Relaxed structures: SrCaSSe

One point defect at a time was put into SrCaSSe: S vacancy; Se vacancy. The perfect cell has 28 atoms. Its lattice was held, and the atoms relaxed.

SrCaSSe (R3m), relaxed in HSE06:
{"group": "R3m", "cell": {"a": 4.231, "c": 20.766}, "sites": [["Ca", "3a", 0, 0, 0.4942], ["S", "3a", 0, 0, 0.7509], ["Se", "3a", 0, 0, 0.2425], ["Sr", "3a", 0, 0, 0.9999]]}

SrCaSSe (R3m), relaxed in r2SCAN+D3(BJ)-ATM:
{"group": "R3m", "cell": {"a": 4.21, "c": 20.667}, "sites": [["Ca", "3a", 0, 0, 0.5058], ["S", "3a", 0, 0, 0.2489], ["Se", "3a", 0, 0, 0.7577], ["Sr", "3a", 0, 0, 0.0002]]}

A neutral S vacancy in SrCaSSe (R3m), 28-atom cell, relaxed in HSE06:
{"group": "R3", "cell": {"a": 11.194, "c": 20.766}, "sites": [["Ca", "3a", 0, 0, 0.5059], ["Ca", "9b", 0.0481, 0.8074, 0.1722], ["Ca", "9b", 0.1426, 0.4288, 0.5059], ["S", "9b", 0.0472, 0.8096, 0.9158], ["S", "9b", 0.1429, 0.4291, 0.2491], ["Se", "3a", 0, 0, 0.7575], ["Se", "9b", 0.0479, 0.8098, 0.4242], ["Se", "9b", 0.1429, 0.4291, 0.7578], ["Sr", "3a", 0, 0, 0.0004], ["Sr", "9b", 0.0473, 0.8092, 0.6668], ["Sr", "9b", 0.1428, 0.4285, 0.9998]]}

A neutral S vacancy in SrCaSSe (R3m), 28-atom cell, relaxed in PBEsol:
{"group": "R3", "cell": {"a": 11.064, "c": 20.523}, "sites": [["Ca", "3a", 0, 0, 0.506], ["Ca", "9b", 0.0481, 0.8071, 0.1722], ["Ca", "9b", 0.1427, 0.4288, 0.506], ["S", "9b", 0.0473, 0.8097, 0.9156], ["S", "9b", 0.1429, 0.429, 0.2489], ["Se", "3a", 0, 0, 0.7576], ["Se", "9b", 0.0479, 0.8098, 0.4243], ["Se", "9b", 0.1428, 0.4291, 0.758], ["Sr", "3a", 0, 0, 0.0003], ["Sr", "9b", 0.0473, 0.8092, 0.6667], ["Sr", "9b", 0.1427, 0.4284, 0.9998]]}

A neutral S vacancy in SrCaSSe (R3m), 28-atom cell, relaxed in r2SCAN:
{"group": "R3", "cell": {"a": 11.195, "c": 20.767}, "sites": [["Ca", "3a", 0, 0, 0.4942], ["Ca", "9b", 0.0472, 0.2379, 0.1608], ["Ca", "9b", 0.1405, 0.7148, 0.4946], ["S", "9b", 0.0472, 0.2376, 0.4177], ["S", "9b", 0.1429, 0.7138, 0.751], ["Se", "3a", 0, 0, 0.2424], ["Se", "9b", 0.0471, 0.2376, 0.9086], ["Se", "9b", 0.1433, 0.7147, 0.2424], ["Sr", "3a", 0, 0, 0.9996], ["Sr", "9b", 0.0477, 0.2382, 0.6668], ["Sr", "9b", 0.1426, 0.714, 0.9998]]}

A neutral S vacancy in SrCaSSe (R3m), 28-atom cell, relaxed in r2SCAN+D3(BJ)-ATM:
{"group": "R3", "cell": {"a": 11.14, "c": 20.667}, "sites": [["Ca", "3a", 0, 0, 0.5059], ["Ca", "9b", 0.048, 0.8076, 0.1722], ["Ca", "9b", 0.1427, 0.4287, 0.5059], ["S", "9b", 0.0473, 0.8096, 0.9156], ["S", "9b", 0.1429, 0.4289, 0.2489], ["Se", "3a", 0, 0, 0.7577], ["Se", "9b", 0.0478, 0.8098, 0.4244], ["Se", "9b", 0.1427, 0.4291, 0.758], ["Sr", "3a", 0, 0, 0.0004], ["Sr", "9b", 0.0475, 0.8093, 0.6669], ["Sr", "9b", 0.1433, 0.429, 0.9997]]}

A neutral Se vacancy in SrCaSSe (R3m), 28-atom cell, relaxed in HSE06:
{"group": "R3", "cell": {"a": 11.194, "c": 20.766}, "sites": [["Ca", "3a", 0, 0, 0.363], ["Ca", "9b", 0.0481, 0.8095, 0.0297], ["Ca", "9b", 0.1447, 0.431, 0.3626], ["S", "3a", 0, 0, 0.1062], ["S", "9b", 0.0462, 0.8086, 0.7729], ["S", "9b", 0.1418, 0.4283, 0.1058], ["Se", "9b", 0.0485, 0.8095, 0.2812], ["Se", "9b", 0.1428, 0.4275, 0.6147], ["Sr", "3a", 0, 0, 0.8573], ["Sr", "9b", 0.0467, 0.8123, 0.5248], ["Sr", "9b", 0.1429, 0.4281, 0.8571]]}

A neutral Se vacancy in SrCaSSe (R3m), 28-atom cell, relaxed in PBEsol:
{"group": "R3", "cell": {"a": 11.064, "c": 20.523}, "sites": [["Ca", "3a", 0, 0, 0.3631], ["Ca", "9b", 0.0482, 0.8097, 0.0298], ["Ca", "9b", 0.1443, 0.4307, 0.3628], ["S", "3a", 0, 0, 0.106], ["S", "9b", 0.0459, 0.8081, 0.7727], ["S", "9b", 0.1414, 0.4282, 0.1056], ["Se", "9b", 0.0486, 0.8095, 0.2814], ["Se", "9b", 0.1429, 0.4274, 0.6148], ["Sr", "3a", 0, 0, 0.8571], ["Sr", "9b", 0.0465, 0.812, 0.5246], ["Sr", "9b", 0.143, 0.4281, 0.8571]]}

A neutral Se vacancy in SrCaSSe (R3m), 28-atom cell, relaxed in r2SCAN:
{"group": "R3", "cell": {"a": 11.195, "c": 20.767}, "sites": [["Ca", "3a", 0, 0, 0.0657], ["Ca", "9b", 0.047, 0.2361, 0.7326], ["Ca", "9b", 0.1429, 0.7147, 0.0656], ["S", "3a", 0, 0, 0.3225], ["S", "9b", 0.0469, 0.2384, 0.9895], ["S", "9b", 0.1419, 0.7128, 0.3225], ["Se", "9b", 0.0486, 0.2392, 0.4805], ["Se", "9b", 0.1428, 0.7152, 0.8139], ["Sr", "3a", 0, 0, 0.5713], ["Sr", "9b", 0.0482, 0.2386, 0.2381], ["Sr", "9b", 0.1456, 0.7133, 0.5704]]}

A neutral Se vacancy in SrCaSSe (R3m), 28-atom cell, relaxed in r2SCAN+D3(BJ)-ATM:
{"group": "R3", "cell": {"a": 11.14, "c": 20.667}, "sites": [["Ca", "3a", 0, 0, 0.3629], ["Ca", "9b", 0.0482, 0.8096, 0.0297], ["Ca", "9b", 0.1447, 0.4312, 0.3625], ["S", "3a", 0, 0, 0.106], ["S", "9b", 0.0459, 0.8084, 0.7727], ["S", "9b", 0.1417, 0.4283, 0.1056], ["Se", "9b", 0.0486, 0.8095, 0.2814], ["Se", "9b", 0.1428, 0.4274, 0.6148], ["Sr", "3a", 0, 0, 0.8573], ["Sr", "9b", 0.0465, 0.8126, 0.525], ["Sr", "9b", 0.143, 0.428, 0.8571]]}
